Relaxed structures: Ga2S3

In Ga2S3, one Ga atom in 12 (site 2 of 2) was replaced by Al or Cd. All runs used one cell of 30 atoms, in which the atoms and the lattice relaxed.

Ga2S3 (P61), relaxed in HSE06:
{"group": "P6_1", "cell": {"a": 6.522, "c": 18.164}, "sites": [["Ga", "6a", 0.0053, 0.3318, 0.0001], ["Ga", "6a", 0.0199, 0.3653, 0.6633], ["S", "6a", 0.0016, 0.3423, 0.8722], ["S", "6a", 0.0178, 0.6746, 0.7114], ["S", "6a", 0.0197, 0.3378, 0.5361]]}

Ga2S3 (P61), relaxed in PBEsol:
{"group": "P6_1", "cell": {"a": 6.407, "c": 18.018}, "sites": [["Ga", "6a", 0.005, 0.3317, 0], ["Ga", "6a", 0.0178, 0.3634, 0.664], ["S", "6a", 0.0022, 0.3553, 0.8712], ["S", "6a", 0.0069, 0.3253, 0.5361], ["S", "6a", 0.007, 0.6745, 0.7119]]}

Ga2S3 (P61), relaxed in r2SCAN+D3(BJ):
{"group": "P6_1", "cell": {"a": 6.413, "c": 18.051}, "sites": [["Ga", "6a", 0.0068, 0.3317, 0.0001], ["Ga", "6a", 0.0157, 0.3618, 0.6639], ["S", "6a", 0.0015, 0.3493, 0.8718], ["S", "6a", 0.0063, 0.673, 0.711], ["S", "6a", 0.0082, 0.3285, 0.5364]]}

Al substituting for Ga (site 2 of 2) in Ga2S3 (P61), 1 in 12, relaxed in HSE06:
30
Lattice="6.5215 0.0009 0 -3.26 5.6451 0.0008 -0.0001 0.0024 18.1543" pbc="T T T"
Ga -1.045 1.874 0.006
S 4.295 0.009 0.705
S 4.236 3.741 0.656
S 1.007 1.937 0.811
Ga 4.374 0.03 3.029
Ga 4.322 3.585 2.967
S 2.14 3.721 3.734
S -1.122 5.535 3.684
S 5.346 1.837 3.837
Ga -0.943 5.533 5.996
Ga 2.163 3.803 6.058
S 1.163 1.797 6.709
S 4.368 3.711 6.763
S 1.082 5.549 6.865
Ga 1.256 1.951 9.018
Ga 4.307 3.774 9.087
S -0.966 1.919 9.759
S -1.029 5.639 9.78
S 2.254 3.713 9.889
Al -1.058 2.052 12.047
Ga -1.116 5.61 12.101
S 4.379 0.14 12.757
S 1.095 1.912 12.803
S -2.069 3.791 12.892
Ga 4.208 0.119 15.068
Ga 1.097 1.848 15.127
S -1.105 1.939 15.838
S 2.098 3.853 15.779
S 2.179 0.102 15.931
Ga 2.007 3.699 18.091

Al substituting for Ga (site 2 of 2) in Ga2S3 (P61), 1 in 12, relaxed in PBEsol:
30
Lattice="6.4077 0.0011 0.0002 -3.2029 5.5468 0.0003 0.0004 0.0013 18.014" pbc="T T T"
Ga -1.028 1.84 0.005
S 4.139 0.013 0.682
S 4.204 3.745 0.651
S 1.026 1.843 0.813
Ga 4.298 0.028 3.004
Ga 4.254 3.533 2.956
S 2.059 3.588 3.687
S -1.141 5.509 3.655
S 5.322 1.806 3.815
Ga 2.126 3.736 6.008
Ga -0.932 5.448 5.959
S 1.062 1.767 6.655
S 4.329 3.576 6.691
S 1.097 5.512 6.819
Ga 1.222 1.918 8.958
Ga 4.233 3.711 9.013
S -0.99 1.817 9.68
S -0.931 5.538 9.686
S 2.179 3.71 9.817
Al -1.047 2.008 11.968
Ga -1.096 5.514 12.005
S 4.341 0.061 12.66
S 1.124 1.949 12.689
S -2.111 3.729 12.802
Ga 4.141 0.101 14.965
Ga 1.08 1.814 15.012
S -1.122 1.973 15.698
S 2.145 3.782 15.659
S 2.109 0.035 15.816
Ga 1.986 3.632 17.965

Al substituting for Ga (site 2 of 2) in Ga2S3 (P61), 1 in 12, relaxed in r2SCAN:
30
Lattice="6.4775 0.0008 0.0001 -3.2381 5.6073 -0.0002 0.0002 -0.0006 18.1384" pbc="T T T"
Ga -1.035 1.858 0.005
S 4.245 0.007 0.703
S 4.225 3.736 0.658
S 1.017 1.9 0.808
Ga 4.348 0.031 3.025
Ga 4.3 3.567 2.968
S 2.116 3.677 3.728
S -1.123 5.524 3.682
S 5.338 1.827 3.829
Ga 2.148 3.782 6.05
Ga -0.939 5.505 5.992
S 1.128 1.79 6.704
S 4.35 3.67 6.753
S 1.087 5.537 6.854
Ga 1.239 1.941 9.012
Ga 4.275 3.752 9.075
S -0.976 1.886 9.751
S -1.002 5.603 9.769
S 2.222 3.712 9.873
Al -1.059 2.029 12.04
Ga -1.113 5.569 12.089
S 4.357 0.108 12.751
S 1.098 1.916 12.792
S -2.089 3.763 12.876
Ga 4.182 0.103 15.061
Ga 1.091 1.827 15.115
S -1.108 1.937 15.823
S 2.113 3.818 15.769
S 2.154 0.071 15.915
Ga 2.004 3.667 18.08

Al substituting for Ga (site 2 of 2) in Ga2S3 (P61), 1 in 12, relaxed in r2SCAN+D3(BJ):
30
Lattice="6.4125 0.0008 0.0002 -3.2055 5.551 -0.0007 0.0007 -0.002 18.0469" pbc="T T T"
Ga -1.017 1.841 0.006
S 4.178 0.008 0.694
S 4.209 3.729 0.658
S 1.034 1.849 0.798
Ga 4.306 0.036 3.011
Ga 4.265 3.543 2.959
S 2.082 3.619 3.704
S -1.126 5.506 3.667
S 5.326 1.815 3.805
Ga 2.122 3.748 6.02
Ga -0.936 5.463 5.968
S 1.077 1.779 6.674
S 4.318 3.611 6.713
S 1.09 5.52 6.815
Ga 1.211 1.922 8.973
Ga 4.225 3.713 9.029
S -0.993 1.837 9.704
S -0.968 5.546 9.714
S 2.174 3.707 9.818
Al -1.056 1.996 11.986
Ga -1.103 5.506 12.029
S 4.328 0.067 12.688
S 1.101 1.918 12.722
S -2.106 3.718 12.81
Ga 4.147 0.087 14.99
Ga 1.085 1.803 15.039
S -1.109 1.937 15.739
S 2.131 3.77 15.691
S 2.116 0.027 15.826
Ga 2 3.628 17.994

Cd substituting for Ga (site 2 of 2) in Ga2S3 (P61), 1 in 12, spin-polarized, relaxed in HSE06:
30
Lattice="6.5728 -0.0336 -0.0865 -3.3156 5.7064 -0.036 -0.2426 -0.2561 18.2399" pbc="T T T"
S 4.211 3.666 0.583
S 1.001 5.644 0.634
S 0.934 1.917 0.817
Ga 4.344 3.558 2.889
Ga 4.422 -0.001 2.98
S -1.122 5.555 3.636
S 2.152 3.757 3.656
S 5.343 1.821 3.817
Ga -0.914 5.601 5.941
Ga 2.188 3.836 5.965
S 1.294 1.818 6.706
S -2.171 3.815 6.709
S 1.088 5.519 6.87
Ga 1.281 1.968 9.036
Ga -2.091 3.831 9.008
S -0.933 1.955 9.568
S 2.238 0.031 9.871
S 2.432 3.746 9.877
Cd 5.119 1.706 11.989
Ga -1.506 5.515 12.146
S 3.705 3.728 12.403
S 0.658 5.3 12.822
S 0.91 1.748 12.945
Ga 0.572 5.382 15.099
Ga 0.823 1.471 15.209
S 5.154 1.522 15.814
S 1.772 3.508 15.865
S -1.466 5.384 15.964
Ga 5.22 1.552 18.136
Ga 1.716 3.397 18.159

Cd substituting for Ga (site 2 of 2) in Ga2S3 (P61), 1 in 12, spin-polarized, relaxed in PBEsol:
30
Lattice="6.452 -0.0242 -0.0747 -3.247 5.6059 -0.0299 -0.2081 -0.2159 18.0443" pbc="T T T"
Ga 1.954 3.593 -0.066
S 4.196 3.678 0.583
S 0.915 5.552 0.612
S 0.977 1.81 0.8
Ga 4.285 3.51 2.884
Ga 4.341 -0.004 2.951
S 2.076 3.618 3.602
S -1.132 5.523 3.611
S 5.325 1.784 3.794
Ga 2.156 3.758 5.911
Ga -0.903 5.508 5.914
S 1.175 1.784 6.637
S -2.089 3.661 6.635
S 1.115 5.477 6.825
Ga -2.084 3.772 8.943
Ga 1.223 1.953 8.966
S -0.986 1.859 9.499
S 2.26 0.042 9.746
S 2.309 3.767 9.796
Cd 5.062 1.786 11.936
Ga 1.822 -0.133 12.062
S 3.646 3.752 12.387
S 0.75 5.229 12.66
S 0.987 1.852 12.781
Ga 0.629 5.313 14.928
Ga 0.852 1.492 15.027
S 5.066 1.6 15.627
S 1.872 3.482 15.693
S -1.435 5.243 15.745
Ga 5.169 1.563 17.945

Cd substituting for Ga (site 2 of 2) in Ga2S3 (P61), 1 in 12, spin-polarized, relaxed in r2SCAN:
30
Lattice="6.5281 -0.0267 -0.0787 -3.2872 5.6679 -0.0341 -0.22 -0.2366 18.1893" pbc="T T T"
S 4.208 3.667 0.586
S 0.98 5.608 0.63
S 0.952 1.873 0.802
Ga 4.329 3.545 2.89
Ga 4.395 0.002 2.973
S 2.134 3.713 3.645
S -1.119 5.543 3.631
S 5.342 1.81 3.806
Ga -0.911 5.571 5.936
Ga 2.177 3.812 5.953
S 1.251 1.812 6.69
S -2.142 3.768 6.694
S 1.099 5.511 6.849
Ga 1.256 1.967 9.021
Ga -2.097 3.812 8.997
S -0.954 1.93 9.556
S 2.237 0.038 9.839
S 2.376 3.758 9.854
Cd 5.107 1.742 11.994
Ga 1.83 -0.163 12.156
S 3.715 3.753 12.47
S 0.706 5.275 12.782
S 0.957 1.791 12.902
Ga 0.608 5.354 15.053
Ga 0.847 1.481 15.155
S 5.133 1.55 15.764
S 1.819 3.498 15.825
S -1.441 5.332 15.895
Ga 5.215 1.561 18.084
Ga 1.741 3.391 18.114

Cd substituting for Ga (site 2 of 2) in Ga2S3 (P61), 1 in 12, spin-polarized, relaxed in r2SCAN+D3(BJ):
30
Lattice="6.4648 -0.0244 -0.0783 -3.2536 5.612 -0.0328 -0.2178 -0.2306 18.0847" pbc="T T T"
Ga 1.958 3.59 -0.07
S 4.194 3.662 0.583
S 0.945 5.554 0.618
S 0.972 1.817 0.784
Ga 4.297 3.525 2.88
Ga 4.352 0.01 2.955
S 2.099 3.656 3.616
S -1.122 5.527 3.614
S -1.131 1.824 3.855
Ga 2.344 -0.081 5.945
Ga 2.151 3.78 5.919
S 1.197 1.804 6.658
S -2.111 3.707 6.652
S 1.103 5.497 6.807
Ga -2.087 3.775 8.95
Ga 1.231 1.955 8.983
S -0.971 1.884 9.511
S 2.24 0.038 9.777
S 2.33 3.752 9.812
Cd 5.052 1.728 11.941
Ga 1.816 -0.158 12.083
S 3.663 3.726 12.423
S 0.715 5.201 12.704
S 0.964 1.798 12.822
Ga 0.61 5.289 14.967
Ga 0.84 1.463 15.065
S 5.069 1.558 15.662
S 1.841 3.458 15.732
S -1.444 5.236 15.785
Ga 5.169 1.551 17.978
